Relaxed structures: W3MoS2Se6

The amount of As in W3MoS2Se6 was varied, by putting it in place of one Se atom (site 3 of 6) in cells of 48 and 12 atoms. In each cell the atoms and the lattice relaxed.

W3MoS2Se6 (P3m1), relaxed in PBE+D3(BJ) (VASP):
{"group": "P3m1", "cell": {"a": 3.247, "c": 25.218}, "sites": [["Mo", "1b", "1/3", "2/3", 0.622], ["S", "1b", "1/3", "2/3", 0.9381], ["S", "1c", "2/3", "1/3", 0.5618], ["Se", "1b", "1/3", "2/3", 0.3101], ["Se", "1b", "1/3", "2/3", 0.4449], ["Se", "1b", "1/3", "2/3", 0.8097], ["Se", "1c", "2/3", "1/3", 0.0556], ["Se", "1c", "2/3", "1/3", 0.1904], ["Se", "1c", "2/3", "1/3", 0.6894], ["W", "1b", "1/3", "2/3", 0.123], ["W", "1c", "2/3", "1/3", 0.3775], ["W", "1c", "2/3", "1/3", 0.8774]]}

As substituting for Se (site 3 of 6) in W3MoS2Se6 (P3m1), 4.17% As, spin-polarized, relaxed in PBE+D3(BJ) (VASP):
{"group": "P3m1", "cell": {"a": 6.5, "c": 25.09}, "sites": [["As", "1a", 0, 0, 0.3068], ["Mo", "1a", 0, 0, 0.6214], ["Mo", "3d", 0.5, 0, 0.6214], ["S", "1a", 0, 0, 0.939], ["S", "1c", "2/3", "1/3", 0.5608], ["S", "3d", 0.1667, 0.3334, 0.5608], ["S", "3d", 0.5, 0, 0.939], ["Se", "1a", 0, 0, 0.4441], ["Se", "1a", 0, 0, 0.8099], ["Se", "1c", "2/3", "1/3", 0.0572], ["Se", "1c", "2/3", "1/3", 0.1923], ["Se", "1c", "2/3", "1/3", 0.689], ["Se", "3d", 0, 0.5, 0.8099], ["Se", "3d", 0.0009, 0.5004, 0.3087], ["Se", "3d", 0.166, 0.3321, 0.1925], ["Se", "3d", 0.1667, 0.3333, 0.689], ["Se", "3d", 0.1668, 0.3335, 0.0571], ["Se", "3d", 0.5004, 0.0009, 0.4434], ["W", "1a", 0, 0, 0.1247], ["W", "1c", "2/3", "1/3", 0.3758], ["W", "1c", "2/3", "1/3", 0.878], ["W", "3d", 0.0004, 0.5002, 0.1249], ["W", "3d", 0.1647, 0.3294, 0.3757], ["W", "3d", 0.1667, 0.3333, 0.878]]}

As substituting for Se (site 3 of 6) in W3MoS2Se6 (P3m1), 16.7% As, relaxed in PBE+D3(BJ) (VASP):
12
Lattice="3.2304 0 0 -1.6152 2.7976 0 0 0 25.1523" pbc="T T T"
Se 1.615 0.933 1.448
W 0 1.865 3.155
Se 1.615 0.933 4.863
As 0 1.865 7.644
W 1.615 0.933 9.435
Se 0 1.865 11.15
S 1.615 0.933 14.117
Mo 0 1.865 15.643
Se 1.615 0.933 17.346
Se 0 1.865 20.382
W 1.615 0.933 22.098
S 0 1.865 23.634
